Relaxed structures: NbNi3

Biaxial strain was applied to NbNi3 in the (001) plane. Positive strain is tensile. The atoms and the rest of the lattice relaxed, so that the only stress is the imposed one.

NbNi3 (I4/mmm), relaxed in r2SCAN (VASP):
{"group": "I4/mmm", "cell": {"a": 3.605, "c": 7.418}, "sites": [["Nb", "2a", 0, 0, 0], ["Ni", "2b", 0, 0, 0.5], ["Ni", "4d", 0, 0.5, 0.25]]}

NbNi3 (I4/mmm), -1.5% biaxial strain in the (001) plane, relaxed in r2SCAN (VASP):
{"group": "I4/mmm", "cell": {"a": 3.551, "c": 7.534}, "sites": [["Nb", "2a", 0, 0, 0], ["Ni", "2b", 0, 0, 0.5], ["Ni", "4d", 0, 0.5, 0.25]]}

NbNi3 (I4/mmm), -1.5% biaxial strain in the (001) plane, relaxed in PBEsol (Quantum ESPRESSO):
{"group": "I4/mmm", "cell": {"a": 3.535, "c": 7.5}, "sites": [["Nb", "2a", 0, 0, 0], ["Ni", "2b", 0, 0, 0.5], ["Ni", "4d", 0, 0.5, 0.25]]}

NbNi3 (I4/mmm), -0.75% biaxial strain in the (001) plane, relaxed in r2SCAN (VASP):
{"group": "I4/mmm", "cell": {"a": 3.578, "c": 7.476}, "sites": [["Nb", "2a", 0, 0, 0], ["Ni", "2b", 0, 0, 0.5], ["Ni", "4d", 0, 0.5, 0.25]]}

NbNi3 (I4/mmm), -0.75% biaxial strain in the (001) plane, relaxed in PBEsol (Quantum ESPRESSO):
{"group": "I4/mmm", "cell": {"a": 3.562, "c": 7.443}, "sites": [["Nb", "2a", 0, 0, 0], ["Ni", "2b", 0, 0, 0.5], ["Ni", "4d", 0, 0.5, 0.25]]}

NbNi3 (I4/mmm), +0.75% biaxial strain in the (001) plane, relaxed in r2SCAN (VASP):
{"group": "I4/mmm", "cell": {"a": 3.632, "c": 7.358}, "sites": [["Nb", "2a", 0, 0, 0], ["Ni", "2b", 0, 0, 0.5], ["Ni", "4d", 0, 0.5, 0.25]]}

NbNi3 (I4/mmm), +0.75% biaxial strain in the (001) plane, relaxed in PBEsol (Quantum ESPRESSO):
{"group": "I4/mmm", "cell": {"a": 3.616, "c": 7.327}, "sites": [["Nb", "2a", 0, 0, 0], ["Ni", "2b", 0, 0, 0.5], ["Ni", "4d", 0, 0.5, 0.25]]}

NbNi3 (I4/mmm), +1.5% biaxial strain in the (001) plane, relaxed in r2SCAN (VASP):
{"group": "I4/mmm", "cell": {"a": 3.659, "c": 7.298}, "sites": [["Nb", "2a", 0, 0, 0], ["Ni", "2b", 0, 0, 0.5], ["Ni", "4d", 0, 0.5, 0.25]]}

NbNi3 (I4/mmm), +1.5% biaxial strain in the (001) plane, relaxed in PBEsol (Quantum ESPRESSO):
{"group": "I4/mmm", "cell": {"a": 3.643, "c": 7.267}, "sites": [["Nb", "2a", 0, 0, 0], ["Ni", "2b", 0, 0, 0.5], ["Ni", "4d", 0, 0.5, 0.25]]}

NbNi3 (I4/mmm), +1.5% biaxial strain in the (001) plane, other dimensions held, relaxed in r2SCAN (VASP):
{"group": "I4/mmm", "cell": {"a": 3.659, "c": 7.418}, "sites": [["Nb", "2a", 0, 0, 0], ["Ni", "2b", 0, 0, 0.5], ["Ni", "4d", 0, 0.5, 0.25]]}

NbNi3 (I4/mmm), +1.5% biaxial strain in the (001) plane, other dimensions held, relaxed in PBEsol (Quantum ESPRESSO):
{"group": "I4/mmm", "cell": {"a": 3.643, "c": 7.385}, "sites": [["Nb", "2a", 0, 0, 0], ["Ni", "2b", 0, 0, 0.5], ["Ni", "4d", 0, 0.5, 0.25]]}
